Relaxed structures: TaNiGe

One point defect at a time was put into TaNiGe: Ni vacancy; Ge vacancy (next to 3 Ni and 6 Ta). The perfect cell has 27 atoms. Its lattice was held, and the atoms relaxed.

A neutral Ni vacancy in TaNiGe (P-62m), 27-atom cell, relaxed in r2SCAN:
26
Lattice="-6.261 0 -3.7271 3.1305 5.4222 -3.7271 3.1305 -5.4222 -3.7271" pbc="T T T"
Ni -1.556 0 -9.118
Ge 0.261 0 -7.479
Ta 2.921 0 -7.508
Ge 5.987 0 -7.541
Ta -1.277 -2.186 -7.436
Ta -1.277 2.186 -7.436
Ni -2.305 -4.101 -5.729
Ge 0.123 -3.652 -5.662
Ni -1.59 0 -5.657
Ge 0.123 3.652 -5.662
Ni -2.305 4.101 -5.729
Ge -3.128 -1.825 -5.575
Ge 3.13 -1.809 -5.556
Ge -3.128 1.825 -5.575
Ge 3.13 1.809 -5.556
Ni 0.761 -1.306 -5.523
Ni 0.761 1.306 -5.523
Ta -1.288 -2.412 -3.796
Ta -1.288 2.412 -3.796
Ta 1.788 -3.07 -3.697
Ta -3.736 0 -3.725
Ta 2.432 0 -3.689
Ta 1.788 3.07 -3.697
Ge -0.327 0 -3.591
Ni 0.78 -1.314 -1.824
Ni 0.78 1.314 -1.824

A neutral Ni vacancy in TaNiGe (P-62m), 27-atom cell, relaxed in PBEsol:
26
Lattice="-6.2318 0 -3.7203 3.1159 5.3969 -3.7203 3.1159 -5.3969 -3.7203" pbc="T T T"
Ni -1.544 0 -9.11
Ge 0.254 0 -7.463
Ta 2.904 0 -7.488
Ge 5.947 0 -7.536
Ta -1.269 -2.186 -7.417
Ta -1.269 2.186 -7.417
Ni -2.294 -4.087 -5.716
Ge 0.142 -3.656 -5.66
Ge 0.142 3.656 -5.66
Ni -2.294 4.087 -5.716
Ge -3.111 -1.817 -5.563
Ni -1.574 0 -5.637
Ge -3.111 1.817 -5.563
Ge 3.115 -1.796 -5.54
Ni 0.754 -1.305 -5.514
Ni 0.754 1.305 -5.514
Ge 3.115 1.796 -5.54
Ta -1.274 -2.414 -3.799
Ta -1.274 2.414 -3.799
Ta 1.775 -3.05 -3.687
Ta -3.74 0 -3.732
Ta 2.424 0 -3.675
Ta 1.775 3.05 -3.687
Ge -0.33 0 -3.573
Ni 0.767 -1.312 -1.823
Ni 0.767 1.312 -1.823

A neutral Ge vacancy (next to 3 Ni and 6 Ta) in TaNiGe (P-62m), 27-atom cell, relaxed in r2SCAN:
{"group": "R3", "cell": {"a": 10.844, "c": 11.181}, "sites": [["Ge", "3a", 0, 0, 0.1617], ["Ge", "3a", 0, 0, 0.5015], ["Ge", "9b", 0.0003, 0.6702, 0.3337], ["Ge", "9b", 0.0079, 0.3387, 0.1666], ["Ni", "9b", 0.1665, 0.7459, 0.5022], ["Ni", "9b", 0.1668, 0.7476, 0.1682], ["Ni", "9b", 0.1687, 0.753, 0.8305], ["Ta", "9b", 0.0493, 0.176, 0.6857], ["Ta", "9b", 0.0502, 0.191, 0.3311], ["Ta", "9b", 0.0512, 0.1822, 0.9832]]}

A neutral Ge vacancy (next to 3 Ni and 6 Ta) in TaNiGe (P-62m), 27-atom cell, relaxed in PBEsol:
{"group": "R3", "cell": {"a": 10.794, "c": 11.161}, "sites": [["Ge", "3a", 0, 0, 0.1611], ["Ge", "3a", 0, 0, 0.5027], ["Ge", "9b", 0.0027, 0.6667, 0.0002], ["Ge", "9b", 0.0087, 0.3387, 0.1666], ["Ni", "9b", 0.1656, 0.7468, 0.1679], ["Ni", "9b", 0.166, 0.7461, 0.5018], ["Ni", "9b", 0.1684, 0.7529, 0.8309], ["Ta", "9b", 0.0492, 0.1768, 0.686], ["Ta", "9b", 0.0502, 0.1899, 0.3314], ["Ta", "9b", 0.0506, 0.1821, 0.9827]]}
